Relaxed structures: Hf2ZrTiN4

The amount of O in Hf2ZrTiN4 was varied, by putting it in place of one N atom (next to 4 Hf, 1 Ti and 1 Zr) in cells of 32, 16 and 8 atoms. In each cell the atoms and the lattice relaxed.

O substituting for N (next to 4 Hf, 1 Ti and 1 Zr) in Hf2ZrTiN4 (Cmmm), 6.25% O, relaxed in PBEsol (VASP):
{"group": "Fmm2", "cell": {"a": 6.291, "b": 12.563, "c": 17.781}, "sites": [["Hf", "16e", 0.2443, 0.1281, 0.3753], ["Hf", "16e", 0.2499, 0.1252, 0.125], ["N", "4a", 0, 0, 0.1284], ["N", "4a", 0, 0, 0.3724], ["N", "4a", 0, 0, 0.6271], ["N", "8c", 0, 0.2489, 0.8782], ["N", "8c", 0, 0.2499, 0.1221], ["N", "16e", 0.248, 0.1186, 0.7504], ["N", "16e", 0.2489, 0.1305, 0], ["O", "4a", 0, 0, 0.872], ["Ti", "4a", 0, 0, 0.2495], ["Ti", "4a", 0, 0, 0.7436], ["Ti", "8c", 0, 0.2487, 0.4997], ["Zr", "4a", 0, 0, 0.003], ["Zr", "4a", 0, 0, 0.5007], ["Zr", "8c", 0, 0.2495, 0.2502]]}

O substituting for N (next to 4 Hf, 1 Ti and 1 Zr) in Hf2ZrTiN4 (Cmmm), 12.5% O, relaxed in PBEsol (VASP):
16
Lattice="-6.2844 0 0 3.1422 -4.4511 3.1424 3.1422 4.4511 3.1424" pbc="T T T"
N 0 -2.178 1.571
Zr -3.142 -0.054 1.571
Ti 0 -0.006 1.571
N 0 2.169 1.571
Hf -1.608 -2.232 3.105
Hf 1.608 -2.232 3.105
N -1.492 -0.007 3.149
N 1.492 -0.007 3.149
Hf -1.535 2.22 3.18
Hf 1.535 2.22 3.18
O 0 -2.174 4.714
Zr 3.142 -0.004 4.714
Ti 0 0.118 4.714
N 0 2.183 4.714
N 1.492 -0.007 6.279
N 4.792 -0.007 6.279

O substituting for N (next to 4 Hf, 1 Ti and 1 Zr) in Hf2ZrTiN4 (Cmmm), 25% O, relaxed in PBEsol (VASP):
8
Lattice="0 0 3.1364 3.1444 -4.4604 0 3.1444 4.4604 0" pbc="T T T"
Hf 1.641 -2.246 0
Hf 4.648 -2.246 0
N 1.484 -0.021 0
N 4.805 -0.021 0
Ti 3.144 -4.342 1.568
N 3.144 -2.271 1.568
Zr 3.144 -0.054 1.568
O 3.144 2.281 1.568
